Relaxed structures: Sr4Sb2N

The outermost plane of Sb on both faces of a (100) film of Sr4Sb2N was replaced by P, As or Bi. The film has 28 atoms in its cell. They relaxed, at the in-plane lattice that an earlier step gave it.

A (100) film of Sr4Sb2N, about 10 Å thick (on the ordered crystal's own axes), relaxed in PBEsol:
28
Lattice="16.8168 0 0 0 5.0229 0 0 0 20.5334" pbc="T T F"
Sr 0 0 6.323
Sr 8.408 0 6.455
Sb 2.391 2.511 6.644
N 8.408 2.511 6.602
Sb 14.426 2.511 6.644
Sr 5.702 2.511 6.852
Sr 11.115 2.511 6.852
N 0 0 8.823
Sr 0 2.511 8.936
Sr 2.714 0 8.954
Sb 6.111 0 8.969
Sb 10.706 0 8.969
Sr 14.103 0 8.954
Sr 8.408 2.511 9.115
Sr 0 0 11.419
Sr 8.408 0 11.597
Sb 2.298 2.511 11.565
Sr 5.694 2.511 11.579
Sr 11.123 2.511 11.579
Sb 14.519 2.511 11.565
N 8.408 2.511 11.71
Sr 2.706 0 13.681
Sr 14.11 0 13.681
N 0 0 13.931
Sb 6.018 0 13.889
Sb 10.799 0 13.889
Sr 0 2.511 14.078
Sr 8.408 2.511 14.21

A (100) film of Sr4Sb2N, about 10 Å thick (on the ordered crystal's own axes), relaxed in r2SCAN:
28
Lattice="16.8168 0 0 0 5.0229 0 0 0 20.5334" pbc="T T F"
Sr 0 0 6.24
Sr 8.408 0 6.398
Sb 2.384 2.511 6.549
N 8.408 2.511 6.531
Sb 14.432 2.511 6.549
Sr 5.683 2.511 6.793
Sr 11.133 2.511 6.793
N 0 0 8.805
Sr 2.718 0 8.931
Sb 6.097 0 8.945
Sb 10.72 0 8.945
Sr 14.099 0 8.931
Sr 0 2.511 8.909
Sr 8.408 2.511 9.092
Sr 0 0 11.441
Sr 8.408 0 11.625
Sb 2.311 2.511 11.588
Sr 5.691 2.511 11.602
Sr 11.126 2.511 11.602
Sb 14.506 2.511 11.588
N 8.408 2.511 11.728
Sr 2.725 0 13.74
Sr 14.092 0 13.74
N 0 0 14.002
Sb 6.024 0 13.984
Sb 10.793 0 13.984
Sr 0 2.511 14.135
Sr 8.408 2.511 14.293

A (100) film of Sr4Sb2N, about 10 Å thick (on the ordered crystal's own axes), with P for the outermost Sb, relaxed in PBEsol:
28
Lattice="16.8168 0 0 0 5.0229 0 0 0 20.8868" pbc="T T F"
Sr 8.408 0 6.441
N 8.408 2.511 6.588
Sr 0 0 6.773
Sr 5.257 2.511 7.055
Sr 11.56 2.511 7.055
P 2.259 2.511 7.309
P 14.557 2.511 7.309
Sb 6.085 0 8.992
Sb 10.732 0 8.992
Sr 8.408 2.511 9.065
N 0 0 9.223
Sr 2.661 0 9.194
Sr 14.156 0 9.194
Sr 0 2.511 9.293
Sr 8.408 0 11.594
Sr 5.747 2.511 11.693
N 8.408 2.511 11.663
Sr 11.07 2.511 11.693
Sr 0 0 11.822
Sb 2.323 2.511 11.895
Sb 14.494 2.511 11.895
P 6.149 0 13.578
P 10.668 0 13.578
Sr 3.151 0 13.832
Sr 13.666 0 13.832
Sr 8.408 2.511 14.114
N 0 0 14.298
Sr 0 2.511 14.445

A (100) film of Sr4Sb2N, about 10 Å thick (on the ordered crystal's own axes), with P for the outermost Sb, relaxed in r2SCAN:
28
Lattice="16.8168 0 0 0 5.0229 0 0 0 20.8868" pbc="T T F"
Sr 8.408 0 6.362
N 8.408 2.511 6.484
Sr 0 0 6.72
Sr 5.239 2.511 6.964
Sr 11.577 2.511 6.964
P 2.237 2.511 7.238
P 14.58 2.511 7.238
Sb 6.07 0 8.938
Sb 10.747 0 8.938
Sr 8.408 2.511 9.011
N 0 0 9.233
Sr 2.668 0 9.189
Sr 14.149 0 9.189
Sr 0 2.511 9.299
Sr 8.408 0 11.588
Sr 5.741 2.511 11.698
N 8.408 2.511 11.654
Sr 11.076 2.511 11.698
Sr 0 0 11.875
Sb 2.339 2.511 11.949
Sb 14.478 2.511 11.949
P 6.172 0 13.649
P 10.645 0 13.649
Sr 3.169 0 13.923
Sr 13.648 0 13.923
Sr 8.408 2.511 14.166
N 0 0 14.402
Sr 0 2.511 14.525

A (100) film of Sr4Sb2N, about 10 Å thick (on the ordered crystal's own axes), with As for the outermost Sb, relaxed in PBEsol:
28
Lattice="16.8168 0 0 0 5.0229 0 0 0 20.8868" pbc="T T F"
Sr 8.408 0 6.533
Sr 0 0 6.665
N 8.408 2.511 6.68
Sr 5.451 2.511 7.045
Sr 11.365 2.511 7.045
As 2.317 2.511 7.149
As 14.5 2.511 7.149
N 0 0 9.123
Sr 2.686 0 9.147
Sb 6.099 0 9.066
Sb 10.718 0 9.066
Sr 14.131 0 9.147
Sr 0 2.511 9.206
Sr 8.408 2.511 9.171
Sr 0 0 11.716
Sr 8.408 0 11.681
Sr 5.723 2.511 11.74
Sr 11.094 2.511 11.74
Sb 2.309 2.511 11.821
N 8.408 2.511 11.764
Sb 14.508 2.511 11.821
As 6.091 0 13.738
As 10.726 0 13.738
Sr 2.957 0 13.842
Sr 13.86 0 13.842
N 0 0 14.207
Sr 8.408 2.511 14.222
Sr 0 2.511 14.354

A (100) film of Sr4Sb2N, about 10 Å thick (on the ordered crystal's own axes), with As for the outermost Sb, relaxed in r2SCAN:
28
Lattice="16.8168 0 0 0 5.0229 0 0 0 20.8868" pbc="T T F"
Sr 8.408 0 6.454
Sr 0 0 6.612
N 8.408 2.511 6.578
Sr 5.418 2.511 6.962
Sr 11.399 2.511 6.962
As 2.292 2.511 7.08
As 14.525 2.511 7.08
Sb 6.083 0 9.013
Sb 10.733 0 9.013
N 0 0 9.131
Sr 2.688 0 9.142
Sr 14.128 0 9.142
Sr 8.408 2.511 9.118
Sr 0 2.511 9.212
Sr 8.408 0 11.675
Sr 5.72 2.511 11.745
Sr 11.097 2.511 11.745
Sr 0 0 11.769
N 8.408 2.511 11.755
Sb 2.325 2.511 11.874
Sb 14.492 2.511 11.874
As 6.116 0 13.806
As 10.7 0 13.806
Sr 2.991 0 13.925
Sr 13.826 0 13.925
N 0 0 14.308
Sr 8.408 2.511 14.275
Sr 0 2.511 14.432

A (100) film of Sr4Sb2N, about 10 Å thick (on the ordered crystal's own axes), with Bi for the outermost Sb, relaxed in PBEsol:
28
Lattice="16.8168 0 0 0 5.0229 0 0 0 20.8868" pbc="T T F"
Sr 0 0 6.449
Sr 8.408 0 6.669
Bi 2.427 2.511 6.678
Bi 14.389 2.511 6.678
N 8.408 2.511 6.823
Sr 5.766 2.511 7.047
Sr 11.051 2.511 7.047
N 0 0 8.948
Sr 2.72 0 9.133
Sr 14.097 0 9.133
Sr 0 2.511 9.069
Sb 6.11 0 9.183
Sb 10.707 0 9.183
Sr 8.408 2.511 9.337
Sr 0 0 11.55
Sb 2.299 2.511 11.703
Sb 14.518 2.511 11.703
Sr 8.408 0 11.818
Sr 5.688 2.511 11.754
Sr 11.129 2.511 11.754
N 8.408 2.511 11.939
Sr 2.642 0 13.839
Sr 14.175 0 13.839
N 0 0 14.064
Bi 5.981 0 14.208
Bi 10.836 0 14.208
Sr 0 2.511 14.218
Sr 8.408 2.511 14.438

A (100) film of Sr4Sb2N, about 10 Å thick (on the ordered crystal's own axes), with Bi for the outermost Sb, relaxed in r2SCAN:
28
Lattice="16.8168 0 0 0 5.0229 0 0 0 20.8868" pbc="T T F"
Sr 0 0 6.36
Sr 8.408 0 6.619
Bi 2.427 2.511 6.575
Bi 14.389 2.511 6.575
N 8.408 2.511 6.765
Sr 5.748 2.511 7.002
Sr 11.068 2.511 7.002
N 0 0 8.922
Sr 0 2.511 9.03
Sr 2.724 0 9.107
Sr 14.093 0 9.107
Sb 6.097 0 9.171
Sb 10.719 0 9.171
Sr 8.408 2.511 9.324
Sr 0 0 11.563
Sb 2.311 2.511 11.716
Sb 14.506 2.511 11.716
Sr 5.685 2.511 11.78
Sr 11.132 2.511 11.78
Sr 8.408 0 11.857
N 8.408 2.511 11.964
Sr 2.66 0 13.885
Sr 14.157 0 13.885
N 0 0 14.122
Bi 5.981 0 14.312
Bi 10.836 0 14.312
Sr 0 2.511 14.268
Sr 8.408 2.511 14.527
